Relaxed structures: TiIr2Al

In TiIr2Al, one Ir atom in 16 was replaced by Ru or Ag. All runs used one cell of 32 atoms, in which the atoms and the lattice relaxed.

TiIr2Al (I4/mmm), relaxed in PBEsol:
{"group": "I4/mmm", "cell": {"a": 4.085, "c": 6.75}, "sites": [["Al", "2b", 0, 0, 0.5], ["Ir", "4d", 0, 0.5, 0.25], ["Ti", "2a", 0, 0, 0]]}

TiIr2Al (I4/mmm), relaxed in r2SCAN+SOC:
{"group": "I4/mmm", "cell": {"a": 4.105, "c": 6.755}, "sites": [["Al", "2b", 0, 0, 0.5], ["Ir", "4d", 0, 0.5, 0.25], ["Ti", "2a", 0, 0, 0]]}

TiIr2Al (I4/mmm), relaxed in HSE06:
{"group": "I4/mmm", "cell": {"a": 4.097, "c": 6.717}, "sites": [["Al", "2b", 0, 0, 0.5], ["Ir", "4d", 0, 0.5, 0.25], ["Ti", "2a", 0, 0, 0]]}

Ru substituting for Ir in TiIr2Al (I4/mmm), 1 in 16, relaxed in r2SCAN:
{"group": "I-4m2", "cell": {"a": 8.26, "c": 13.327}, "sites": [["Al", "8i", 0, 0.2496, 0.6262], ["Al", "8i", 0, 0.2508, 0.1239], ["Ir", "2a", 0, 0, 0], ["Ir", "2b", 0, 0, 0.5], ["Ir", "2c", 0, 0.5, 0.25], ["Ir", "4e", 0, 0, 0.2519], ["Ir", "4f", 0, 0.5, 0.5061], ["Ir", "8g", 0.2496, 0.2496, 0], ["Ir", "8h", 0.2481, 0.2519, 0.25], ["Ru", "2d", 0, 0.5, 0.75], ["Ti", "8i", 0, 0.2492, 0.8724], ["Ti", "8i", 0, 0.2529, 0.376]]}

Ru substituting for Ir in TiIr2Al (I4/mmm), 1 in 16, relaxed in PBEsol:
{"group": "I-4m2", "cell": {"a": 8.213, "c": 13.332}, "sites": [["Al", "8i", 0, 0.2497, 0.6263], ["Al", "8i", 0, 0.2507, 0.1239], ["Ir", "2a", 0, 0, 0], ["Ir", "2b", 0, 0, 0.5], ["Ir", "2c", 0, 0.5, 0.25], ["Ir", "4e", 0, 0, 0.2511], ["Ir", "4f", 0, 0.5, 0.505], ["Ir", "8g", 0.2498, 0.2498, 0], ["Ir", "8h", 0.2483, 0.2517, 0.25], ["Ru", "2d", 0, 0.5, 0.75], ["Ti", "8i", 0, 0.2498, 0.8725], ["Ti", "8i", 0, 0.2522, 0.3758]]}

Ru substituting for Ir in TiIr2Al (I4/mmm), 1 in 16, relaxed in r2SCAN+SOC:
{"group": "I-4m2", "cell": {"a": 8.255, "c": 13.34}, "sites": [["Al", "8i", 0, 0.2497, 0.6263], ["Al", "8i", 0, 0.2509, 0.1239], ["Ir", "2a", 0, 0, 0], ["Ir", "2b", 0, 0, 0.5], ["Ir", "2c", 0, 0.5, 0.25], ["Ir", "4e", 0, 0, 0.2521], ["Ir", "4f", 0, 0.5, 0.5064], ["Ir", "8g", 0.2496, 0.2496, 0], ["Ir", "8h", 0.2481, 0.2519, 0.25], ["Ru", "2d", 0, 0.5, 0.75], ["Ti", "8i", 0, 0.2489, 0.8724], ["Ti", "8i", 0, 0.253, 0.3761]]}

Ru substituting for Ir in TiIr2Al (I4/mmm), 1 in 16, relaxed in HSE06:
{"group": "I-4m2", "cell": {"a": 8.239, "c": 13.26}, "sites": [["Al", "8i", 0, 0.2501, 0.6263], ["Al", "8i", 0, 0.2509, 0.1238], ["Ir", "2a", 0, 0, 0], ["Ir", "2b", 0, 0, 0.5], ["Ir", "2c", 0, 0.5, 0.25], ["Ir", "4e", 0, 0, 0.254], ["Ir", "4f", 0, 0.5, 0.5082], ["Ir", "8g", 0.2492, 0.2492, 0], ["Ir", "8h", 0.2477, 0.2523, 0.25], ["Ru", "2d", 0, 0.5, 0.75], ["Ti", "8i", 0, 0.248, 0.872], ["Ti", "8i", 0, 0.2543, 0.3764]]}

Ag substituting for Ir in TiIr2Al (I4/mmm), 1 in 16, relaxed in r2SCAN (doubtful):
{"group": "I-4m2", "cell": {"a": 8.228, "c": 13.57}, "sites": [["Ag", "2d", 0, 0.5, 0.75], ["Al", "8i", 0, 0.2469, 0.6227], ["Al", "8i", 0, 0.2515, 0.1253], ["Ir", "2a", 0, 0, 0], ["Ir", "2b", 0, 0, 0.5], ["Ir", "2c", 0, 0.5, 0.25], ["Ir", "4e", 0, 0, 0.2507], ["Ir", "4f", 0, 0.5, 0.5014], ["Ir", "8g", 0.2495, 0.2495, 0], ["Ir", "8h", 0.2499, 0.2501, 0.75], ["Ti", "8i", 0, 0.245, 0.8772], ["Ti", "8i", 0, 0.2497, 0.3744]]}

Ag substituting for Ir in TiIr2Al (I4/mmm), 1 in 16, relaxed in PBEsol:
{"group": "I-4m2", "cell": {"a": 8.162, "c": 13.628}, "sites": [["Ag", "2d", 0, 0.5, 0.75], ["Al", "8i", 0, 0.2471, 0.6228], ["Al", "8i", 0, 0.2516, 0.1253], ["Ir", "2a", 0, 0, 0], ["Ir", "2b", 0, 0, 0.5], ["Ir", "2c", 0, 0.5, 0.25], ["Ir", "4e", 0, 0, 0.2506], ["Ir", "4f", 0, 0.5, 0.5013], ["Ir", "8g", 0.2496, 0.2496, 0], ["Ir", "8h", 0.2495, 0.2505, 0.75], ["Ti", "8i", 0, 0.2448, 0.8778], ["Ti", "8i", 0, 0.2495, 0.3744]]}

Ag substituting for Ir in TiIr2Al (I4/mmm), 1 in 16, relaxed in r2SCAN+SOC:
{"group": "I-4m2", "cell": {"a": 8.222, "c": 13.585}, "sites": [["Ag", "2d", 0, 0.5, 0.75], ["Al", "8i", 0, 0.247, 0.6227], ["Al", "8i", 0, 0.2515, 0.1253], ["Ir", "2a", 0, 0, 0], ["Ir", "2b", 0, 0, 0.5], ["Ir", "2c", 0, 0.5, 0.25], ["Ir", "4e", 0, 0, 0.2508], ["Ir", "4f", 0, 0.5, 0.5014], ["Ir", "8g", 0.2495, 0.2495, 0], ["Ir", "8h", 0.25, 0.25, 0.25], ["Ti", "8i", 0, 0.2449, 0.8772], ["Ti", "8i", 0, 0.2497, 0.3744]]}

Ag substituting for Ir in TiIr2Al (I4/mmm), 1 in 16, relaxed in HSE06:
{"group": "I-4m2", "cell": {"a": 8.188, "c": 13.571}, "sites": [["Ag", "2d", 0, 0.5, 0.75], ["Al", "8i", 0, 0.2464, 0.6221], ["Al", "8i", 0, 0.2514, 0.1255], ["Ir", "2a", 0, 0, 0], ["Ir", "2b", 0, 0, 0.5], ["Ir", "2c", 0, 0.5, 0.25], ["Ir", "4e", 0, 0, 0.2501], ["Ir", "4f", 0, 0.5, 0.5006], ["Ir", "8g", 0.2494, 0.2494, 0], ["Ir", "8h", 0.2496, 0.2504, 0.75], ["Ti", "8i", 0, 0.2449, 0.8779], ["Ti", "8i", 0, 0.2488, 0.3741]]}
